Relaxed structures: BeGeAs2

Films of BeGeAs2 with (11-20) faces were cut to different thicknesses. Each has the bulk's composition, and bare surfaces. Indices refer to the conventional cell of the ordered crystal (R3m). The in-plane lattice was held at the bulk's, and all atoms relaxed.

BeGeAs2 (R3m), relaxed in PBEsol (GPAW):
{"group": "R3m", "cell": {"a": 3.828, "c": 18.656}, "sites": [["As", "3a", 0, 0, 0.3641], ["As", "3a", 0, 0, 0.8851], ["Be", "3a", 0, 0, 0.0084], ["Ge", "3a", 0, 0, 0.4925]]}

The (11-20) surface of BeGeAs2 (R3m), 3.8 Å film, relaxed in PBEsol (GPAW):
8
Lattice="6.5996 -0.0003 0 -2.2197 6.2471 0 0 0 14.9114" pbc="T T F"
As -1.059 5.231 6.243
As 3.575 2.324 6.358
Ge 3.034 0.091 7.127
Be 5.414 3.284 7.295
Be 6.524 0.161 7.617
Ge 1.924 3.215 7.784
As 2.465 5.448 8.553
As 0.051 2.108 8.668

The (11-20) surface of BeGeAs2 (R3m), 5.7 Å film, relaxed in PBEsol (GPAW):
12
Lattice="6.5996 -0.0003 0 -2.2197 6.2471 0 0 0 16.8228" pbc="T T F"
As 3.352 2.438 6.273
As -1.224 5.351 6.29
Ge 3.03 0.127 6.902
Be 5.347 3.238 6.994
As -0.009 2.13 8.411
Ge 2.274 2.988 8.411
As 2.568 5.466 8.411
Be -1.768 6.151 8.411
Be 5.347 3.238 9.829
Ge 3.03 0.127 9.921
As -1.224 5.351 10.533
As 3.352 2.438 10.55

The (11-20) surface of BeGeAs2 (R3m), 7.6 Å film, relaxed in PBEsol (GPAW):
16
Lattice="6.5996 -0.0003 0 -2.2197 6.2471 0 0 0 18.7343" pbc="T T F"
As -1.258 5.367 6.241
As 3.375 2.434 6.294
Ge 2.979 0.109 6.85
Be 5.358 3.278 7.027
Ge 2.194 3.039 8.339
Be -1.94 6.211 8.329
As 2.455 5.493 8.386
As -0.052 2.179 8.482
As 3.565 2.369 10.349
As -1.162 5.303 10.252
Be -0.83 3.087 10.405
Ge 1.084 6.162 10.395
Be 6.468 0.154 11.708
Ge 1.87 3.233 11.884
As 2.265 5.558 12.441
As -0.149 2.244 12.493
